BaCa2Zn2CdIn (R3m)

BaCa2Zn2CdIn was built from BaCa2Zn2In2 (R-3m) by making a 1 + 1 superlattice of In and Cd (0001) planes (on the ordered crystal's own axes).

How was it computed?
The geometry is from r2SCAN (our DFT code, 500 eV cutoff) under symmetry constraints. Single-point runs followed with the hybrid HSE06 (our DFT code). Values from PBEsol (our DFT code) and the machine-learned potential PET-MAD-S 1.6 follow a separate relaxation.

Computing times, on virtual CPUs of a shared AMD EPYC server
Method | k-points | One run
r2SCAN (our DFT code) | 9×9×9 | 2.1 min on 1 CPU
r2SCAN (VASP) | 9×9×9 | not given
PBEsol (our DFT code) | 9×9×9 | 77 s on 1 CPU
r2SCAN+SOC (our DFT code) | 9×9×9 | 3 min on 2 CPUs
HSE06 (our DFT code) | 9×9×9 | 1.9 min on 16 CPUs
HSEsol (our DFT code) | 9×9×9 | 91 s on 16 CPUs
PET-MAD-S 1.6 | n/a | under 1 s on 1 CPU
One run is the wall time to compute the 7-atom cell from scratch, at fixed geometry with those k-points, plus any analysis of its bands, orbitals and charges, which differs between methods.

HSE06 tends to make a metal's bands too wide and its moments too large, so a GGA is often nearer to measurement. The density of states is a broadened average over interpolated bands, and can be 20% or more from the value at the Fermi level itself.

Where are the atoms?
The crystal is trigonal (R3m). Its primitive cell in extended XYZ format, in Å:
7
Lattice="4.7877 0 0 -2.3938 4.1463 0 2.3938 -1.3821 10.5589" pbc="T T T"
Ca 4.788 0 4.074
Ca 0 2.764 6.48
Zn 2.394 1.382 2.531
Zn 2.394 1.382 8.022
Cd 4.788 0 8.011
In 0 2.764 2.544
Ba 4.788 0 0.015

What is known of its stability?
At 0 K, PET-MAD-S 1.6 finds no imaginary vibration in a supercell of 28 atoms.

What does the calculation predict?
Property | r2SCAN | HSE06 | PBEsol | PET-MAD-S 1.6
Formation energy (eV/atom) | −0.328 | n/a | −0.265 | −0.335
Volume per atom (Å³) | 29.94 | n/a | 28.69 | 30.03
Bulk modulus (GPa) | n/a | n/a | n/a | 31
Density of states within 0.4 eV of E_F (states/eV per atom) | 0.61 | 0.52 | 0.68 | n/a

It has no band gap in r2SCAN. It has none in HSE06 or HSEsol either.